Relaxed structures: Ba2CaTi3O9

In Ba2CaTi3O9, every Ti atom was replaced by Sn or Hf. Each began in the structure of Ba2CaTi3O9, and the atoms and the lattice relaxed within its symmetry.

Ba2CaSn3O9 (Cmmm), held on the lattice of Ba2CaTi3O9, relaxed in PBE (GPAW):
{"group": "Cmmm", "cell": {"a": 5.699, "b": 17.242, "c": 3.946}, "sites": [["Ba", "4i", 0, 0.3351, 0], ["Ca", "2a", 0, 0, 0], ["O", "2b", 0, 0.5, 0], ["O", "4f", 0.25, 0.25, 0.5], ["O", "4i", 0, 0.1612, 0], ["O", "8q", 0.2416, 0.0798, 0.5], ["Sn", "2c", 0, 0.5, 0.5], ["Sn", "4j", 0, 0.1652, 0.5]]}
